Tetragonal AgMnNiF6 from first principles

The starting structure is that of LiCoNiF6 (P42nm), with Co replaced by Mn, and Li replaced by Ag.

VASP relaxed the atoms and the lattice in PBE+U, with PBE PAW potentials (F, Mn_pv, Ni_pv, Ag), a 520 eV cutoff, Gaussian smearing of 0.05 eV, U = 3.9 eV on Mn d, U = 6.2 eV on Ni d and 5×5×2 k-points along the computed cell's own vectors. r2SCAN was run once at that geometry, with no U, from the same starting spins. The spins are collinear and spin–orbit coupling is left out, so no moment has an orbital part. An atom's moment is the part within a sphere round it, so the atoms' moments needn't add up to the cell's. In a test, such moments on V to Ni lay typically 0.2 to 0.4 μB from measured ordered moments. In a test, a search of spin orders like the one below ended with antiparallel spins for three in four known antiferromagnets, and with parallel ones for seven in eight ferromagnets.

Computing times, on virtual CPUs of a shared server
Method | k-points | Work | Runs | Total CPU time
PBE+U (VASP) | 5×5×2 | 1 cell of 18 atoms, relaxed | 12 | 7.6 h
r2SCAN (VASP) | 5×5×2 | 1 cell of 18 atoms, fixed geometry | 1 | 56 min
A total includes any relaxation, mostly from another method's geometry, and further runs for band edges, spin states, other properties or references, whose cells and meshes can differ.

In a metal, r2SCAN tends to overstate moments. The PBE+U formation energy is against the pure elements, each relaxed by the same method but with no U on Mn or Ni. It includes the fitted corrections of Wang et al. (2021) that the Materials Project uses: −0.462 eV for each F, −1.668 eV for each Mn and −2.541 eV for each Ni. In a test on known compounds, such values lay typically 0.05 eV per atom from measured enthalpies, and over 0.18 in one case of ten. It doesn't show whether the crystal is stable against other compounds.

Net spin moment of the 18-atom cell: PBE+U gives 12.00 μB, r2SCAN gives 12.02 μB
Formation energy: PBE+U gives −2.248 eV/atom
Volume: PBE+U gives 13.35 Å³ per atom

In PBE+U the state given has parallel spins, and no gap or one of under 0.1 eV. Its spins started with sizes of 5 μB on Mn and 1 μB on Ni. The crystal was first relaxed from a start with parallel spins, and two other patterns of signs were then tried at that geometry. The first state is the one given. The nearest other had antiparallel spins that cancel, and lay 3 meV per atom of Mn or Ni above it. So small a difference leaves the true order open. The relaxation kept the symmetry of the atoms and their starting spins. Any distortions of under 0.02 Å were then averaged out.

The crystal is tetragonal (P42nm). Its 18-atom cell in POSCAR format:
AgMnNiF6
1.0
4.9172 0 0
0 4.9172 0
0 0 9.9407
F Mn Ni Ag
12 2 2 2
Direct
0.1793 0.8207 0.1683
0.8207 0.1793 0.1683
0.3207 0.3207 0.6683
0.6793 0.6793 0.6683
0.7854 0.2146 0.8518
0.2146 0.7854 0.8518
0.7146 0.7146 0.3518
0.2854 0.2854 0.3518
0.2161 0.7839 0.4824
0.7839 0.2161 0.4824
0.2839 0.2839 0.9824
0.7161 0.7161 0.9824
0.5 0.5 0.4953
0 0 0.9953
0.5 0.5 0.8336
0 0 0.3336
0.5 0.5 0.1661
0 0 0.6661

Spin moments in μB, in the same order of atoms:
PBE+U: −0.01 −0.01 −0.01 −0.01 0.02 0.02 0.02 0.02 −0.02 −0.02 −0.02 −0.02 4.31 4.31 1.85 1.85 −0.29 −0.29
r2SCAN: 0.02 0.02 0.02 0.02 0.04 0.04 0.04 0.04 0.01 0.01 0.01 0.01 4.16 4.16 1.75 1.75 −0.24 −0.24